Tetragonal BeZnSi2Sb4 from first principles

BeZnSi2Sb4 was modelled from BeZnSi2As4 (I-4) by replacing As by Sb.

We optimised the atoms and lattice with plane-wave r2SCAN in our DFT code, keeping the symmetry. For comparison we relaxed it with the hybrid HSE06 (our DFT code) and PBEsol (our DFT code).

Computing times, on virtual CPUs of a shared AMD EPYC server
Method | k-points | One run
r2SCAN (our DFT code) | 6×6×6 | 65 s on 1 CPU
PBEsol (our DFT code) | 6×6×6 | 48 s on 1 CPU
r2SCAN+SOC (our DFT code) | 6×6×6 | 82 s on 2 CPUs
HSE06 (our DFT code) | 3×3×3 | 74 s on 1 CPU
SCAN0 (VASP) | 3×3×3 | not given
One run is the wall time to compute the 8-atom cell from scratch, at fixed geometry with those k-points, plus any analysis of its bands, orbitals and charges, which differs between methods. Semilocal runs correct the energies, forces and stresses of HSE06 (our DFT code) and SCAN0 (VASP) for a coarse k-mesh, and a single run's time leaves them out.

Spin-orbit coupling is left out of the properties listed below, though the crystal holds Sb. The HSE06 k-mesh is coarse, which can put its gap about 0.1 eV off.

The crystal is tetragonal (I-4). Its primitive cell in POSCAR format:
BeZnSi2Sb4
1.0
-2.9667 2.9667 5.9055
2.9667 -2.9667 5.9055
2.9667 2.9667 -5.9055
Be Si Zn Sb
1 2 1 4
Direct
0 0 0
0.5 0.5 0
0.75 0.25 0.5
0.25 0.75 0.5
0.6405 0.1209 0.0028
0.8791 0.8818 0.5195
0.1182 0.6377 0.9972
0.3623 0.3595 0.4805

Be has 4 Sb at 2.47 Å; Zn has 4 Sb at 2.61 Å; Si has 4 Sb at 2.59 to 2.60 Å.

Property | r2SCAN | HSE06 | PBEsol
Band gap (eV) | 0.77 | 1.09 | 0.47
Formation energy (eV/atom) | 0.010 | −0.006 | 0.079
Volume per atom (Å³) | 25.99 | 25.91 | 25.56
Bulk modulus (GPa) | n/a | n/a | 59
Harmonic-mean electron mass (m_e) | 0.353 | 0.345 | 0.361
Harmonic-mean hole mass (m_e) | 0.15 | 0.16 | 0.14

In r2SCAN the gap is indirect; the valence edge is mainly Sb p; the conduction edge is mainly Sb p and Si s. SCAN0 typically makes a semiconductor's gap 0.7 eV too wide. The hybrid SCAN0 in the program VASP disagrees on the band gap, giving 1.77 eV. OptB88-vdW in the program VASP disagrees on the harmonic-mean electron mass, giving 0.214 m_e.

At 0 K, r2SCAN finds no imaginary vibration at the zone centre.